Relaxed structures: GaAs

In strained GaAs, one As atom in 16 was replaced by S, Sn or Te. All runs used one cell of 32 atoms, in which the atoms and the lattice normal to the strained plane relaxed.

GaAs (I-4m2), under -3% of biaxial strain in the (001) plane, relaxed in PBEsol (GPAW):
{"group": "I-4m2", "cell": {"a": 3.883, "c": 5.873}, "sites": [["As", "2d", 0, 0.5, 0.75], ["Ga", "2a", 0, 0, 0]]}

S substituting for As in GaAs (I-4m2), under -3% of biaxial strain in the (001) plane, 1 in 16, relaxed in PBEsol (GPAW):
{"group": "I-42m", "cell": {"a": 10.982, "c": 11.805}, "sites": [["As", "2b", 0, 0, 0.5], ["As", "4c", 0, 0.5, 0], ["As", "8i", 0.2479, 0.2479, 0.0011], ["As", "16j", 0.0015, 0.2494, 0.2498], ["Ga", "8i", 0.1245, 0.1245, 0.8735], ["Ga", "8i", 0.1262, 0.1262, 0.3762], ["Ga", "16j", 0.1244, 0.3748, 0.6254], ["S", "2a", 0, 0, 0]]}

Sn substituting for As in GaAs (I-4m2), under -3% of biaxial strain in the (001) plane, 1 in 16, relaxed in PBEsol (GPAW):
{"group": "I-42m", "cell": {"a": 10.982, "c": 11.866}, "sites": [["As", "2b", 0, 0, 0.5], ["As", "4c", 0, 0.5, 0], ["As", "8i", 0.249, 0.249, 0.4993], ["As", "16j", 0.0004, 0.2524, 0.7475], ["Ga", "8i", 0.1242, 0.1242, 0.3748], ["Ga", "8i", 0.1287, 0.1287, 0.8688], ["Ga", "16j", 0.1236, 0.3742, 0.1235], ["Sn", "2a", 0, 0, 0]]}

Te substituting for As in GaAs (I-4m2), under -3% of biaxial strain in the (001) plane, 1 in 16, relaxed in PBEsol (GPAW):
{"group": "I-42m", "cell": {"a": 10.982, "c": 11.949}, "sites": [["As", "2b", 0, 0, 0.5], ["As", "4c", 0, 0.5, 0], ["As", "8i", 0.2487, 0.2487, 0.5009], ["As", "16j", 0.002, 0.2525, 0.2525], ["Ga", "8i", 0.1242, 0.1242, 0.3761], ["Ga", "8i", 0.1356, 0.1356, 0.8639], ["Ga", "16j", 0.1239, 0.3755, 0.1239], ["Te", "2a", 0, 0, 0]]}
